Relaxed structures: Ru8Al15Sb

A second Sb atom was put on Al sites at different distances from the first, in Sb-doped RuAl2. All runs used one cell of 24 atoms, in which the atoms and the lattice relaxed.

Ru8Al15Sb (C2), spin-polarized, relaxed in r2SCAN:
{"group": "C2", "cell": {"a": 12.977, "b": 8.068, "c": 8.878, "beta": 133.15}, "sites": [["Al", "2a", 0, 0.4566, 0], ["Al", "2a", 0, 0.7971, 0], ["Al", "2b", 0, 0.3067, 0.5], ["Al", "4c", 0.1241, 0.7034, 0.8761], ["Al", "4c", 0.1251, 0.5455, 0.3745], ["Al", "4c", 0.1253, 0.2058, 0.375], ["Al", "4c", 0.1297, 0.0494, 0.8886], ["Al", "4c", 0.2431, 0.2889, 0.2419], ["Al", "4c", 0.2497, 0.4509, 0.7472], ["Ru", "2a", 0, 0.1263, 0], ["Ru", "2b", 0, 0.6242, 0.5], ["Ru", "4c", 0.1256, 0.3753, 0.8757], ["Ru", "4c", 0.1275, 0.8706, 0.375], ["Ru", "4c", 0.2479, 0.6252, 0.2461], ["Sb", "2b", 0, 0.9592, 0.5]]}

Ru8Al15Sb (C2), spin-polarized, relaxed in PBEsol (doubtful):
{"group": "C2", "cell": {"a": 12.957, "b": 8.056, "c": 8.852, "beta": 133.06}, "sites": [["Al", "2a", 0, 0.2032, 0], ["Al", "2a", 0, 0.5436, 0], ["Al", "2b", 0, 0.6929, 0.5], ["Al", "4c", 0.1241, 0.2962, 0.3725], ["Al", "4c", 0.1251, 0.4548, 0.8751], ["Al", "4c", 0.1253, 0.7954, 0.8754], ["Al", "4c", 0.13, 0.9497, 0.3718], ["Al", "4c", 0.2432, 0.7104, 0.2441], ["Al", "4c", 0.25, 0.0493, 0.248], ["Ru", "2a", 0, 0.8738, 0], ["Ru", "2b", 0, 0.3753, 0.5], ["Ru", "4c", 0.1253, 0.6245, 0.3751], ["Ru", "4c", 0.1275, 0.13, 0.8803], ["Ru", "4c", 0.2467, 0.3748, 0.2484], ["Sb", "2b", 0, 0.0409, 0.5]]}

Ru4Al7Sb (P-1), close pair, relaxed in r2SCAN:
{"group": "P-1", "cell": {"a": 7.477, "b": 7.555, "c": 7.793, "alpha": 107.23, "beta": 115.93, "gamma": 102.11}, "sites": [["Al", "2i", 0.0225, 0.4387, 0.3338], ["Al", "2i", 0.0954, 0.6793, 0.1607], ["Al", "2i", 0.1579, 0.0627, 0.3283], ["Al", "2i", 0.2389, 0.3167, 0.1739], ["Al", "2i", 0.2428, 0.1783, 0.8176], ["Al", "2i", 0.3487, 0.4115, 0.6586], ["Al", "2i", 0.4991, 0.0784, 0.6719], ["Ru", "2i", 0.0674, 0.8175, 0.5011], ["Ru", "2i", 0.1675, 0.9145, 0.9797], ["Ru", "2i", 0.3165, 0.5631, 0.9948], ["Ru", "2i", 0.4174, 0.6659, 0.4763], ["Sb", "2i", 0.4051, 0.8034, 0.8199]]}

Ru4Al7Sb (P-1), close pair, relaxed in PBEsol:
{"group": "P-1", "cell": {"a": 7.457, "b": 7.526, "c": 7.801, "alpha": 107.31, "beta": 115.95, "gamma": 101.96}, "sites": [["Al", "2i", 0.0222, 0.4385, 0.3345], ["Al", "2i", 0.0962, 0.6791, 0.1625], ["Al", "2i", 0.1568, 0.0637, 0.3283], ["Al", "2i", 0.2385, 0.3173, 0.1725], ["Al", "2i", 0.2434, 0.1794, 0.8183], ["Al", "2i", 0.3487, 0.4121, 0.6596], ["Al", "2i", 0.4981, 0.078, 0.6713], ["Ru", "2i", 0.0693, 0.8195, 0.5029], ["Ru", "2i", 0.1686, 0.9162, 0.9829], ["Ru", "2i", 0.3182, 0.5652, 0.9962], ["Ru", "2i", 0.4186, 0.6667, 0.4788], ["Sb", "2i", 0.4042, 0.8044, 0.8206]]}

Ru4Al7Sb (P1), middle pair, relaxed in r2SCAN:
24
Lattice="-4.7315 -4.244 4.677 -4.7395 -3.8731 -4.3494 4.7335 -3.8761 -4.3408" pbc="T T T"
Al -1.285 -8.512 -6.507
Ru 2.44 -3.891 -4.359
Al -4.674 -5.308 -4.336
Al 0.058 -5.243 -4.256
Ru -4.701 -7.948 -4.165
Al -2.291 -6.449 -4.244
Sb -2.307 -9.261 -4.126
Sb -3.617 -3.297 -2.113
Al 1.131 -3.29 -2.118
Ru -1.24 -2.01 -2.11
Al -5.981 -7.4 -1.95
Al -1.249 -7.385 -1.972
Ru -3.645 -6.006 -2.006
Ru 1.081 -6.001 -2.014
Al -1.187 -4.677 -2.044
Ru -5.99 -10.028 -1.899
Al -3.657 -8.569 -1.808
Al -0.036 -6.788 0.199
Al -2.32 -5.432 0.233
Ru -4.632 -4.076 0.19
Al -2.293 -2.66 0.198
Ru -6.978 -8.119 0.316
Al -4.606 -6.772 0.279
Al -3.608 -4.794 2.45

Ru4Al7Sb (P1), middle pair, relaxed in PBEsol:
24
Lattice="-4.7209 -4.2421 4.6753 -4.7307 -3.8587 -4.3382 4.7242 -3.8631 -4.3278" pbc="T T T"
Al -1.284 -8.483 -6.482
Al -4.663 -5.289 -4.321
Ru 2.439 -3.877 -4.347
Al -2.286 -6.436 -4.227
Al 0.06 -5.229 -4.245
Sb -2.302 -9.245 -4.107
Ru -4.688 -7.929 -4.146
Sb -3.61 -3.284 -2.11
Al 1.128 -3.287 -2.108
Ru -1.239 -1.999 -2.106
Al -1.248 -7.368 -1.96
Ru -3.639 -5.987 -1.999
Ru 1.078 -5.989 -2.003
Al -1.186 -4.661 -2.032
Ru -5.981 -10.009 -1.877
Al -5.969 -7.38 -1.937
Al -3.648 -8.549 -1.795
Al -0.035 -6.771 0.211
Al -2.314 -5.421 0.236
Ru -4.624 -4.067 0.192
Al -2.286 -2.656 0.199
Ru -6.963 -8.104 0.327
Al -4.595 -6.756 0.291
Al -3.602 -4.79 2.453

Ru4Al7Sb (P-1), far pair, relaxed in r2SCAN:
{"group": "P-1", "cell": {"a": 7.483, "b": 7.519, "c": 7.871, "alpha": 108.13, "beta": 116.07, "gamma": 101.84}, "sites": [["Al", "2i", 0.0246, 0.1926, 0.5777], ["Al", "2i", 0.1108, 0.4399, 0.4201], ["Al", "2i", 0.1485, 0.3172, 0.0902], ["Al", "2i", 0.2256, 0.5436, 0.9115], ["Al", "2i", 0.3624, 0.2058, 0.9156], ["Al", "2i", 0.3736, 0.0557, 0.5703], ["Al", "2i", 0.4873, 0.3161, 0.4328], ["Ru", "2i", 0.0483, 0.0498, 0.2482], ["Ru", "2i", 0.1884, 0.6902, 0.2454], ["Ru", "2i", 0.2942, 0.7916, 0.7304], ["Ru", "2i", 0.4464, 0.444, 0.7477], ["Sb", "2i", 0.2818, 0.9436, 0.0819]]}

Ru4Al7Sb (P-1), far pair, relaxed in PBEsol:
{"group": "P-1", "cell": {"a": 7.464, "b": 7.501, "c": 7.862, "alpha": 108.11, "beta": 116.07, "gamma": 101.76}, "sites": [["Al", "2i", 0.0244, 0.1927, 0.5778], ["Al", "2i", 0.1107, 0.4397, 0.4197], ["Al", "2i", 0.148, 0.3168, 0.0898], ["Al", "2i", 0.2252, 0.5436, 0.9115], ["Al", "2i", 0.3632, 0.2053, 0.9156], ["Al", "2i", 0.3737, 0.056, 0.5699], ["Al", "2i", 0.4873, 0.316, 0.4326], ["Ru", "2i", 0.0478, 0.0494, 0.2474], ["Ru", "2i", 0.1888, 0.6905, 0.2453], ["Ru", "2i", 0.2945, 0.7919, 0.7312], ["Ru", "2i", 0.4466, 0.4446, 0.7481], ["Sb", "2i", 0.282, 0.944, 0.0823]]}
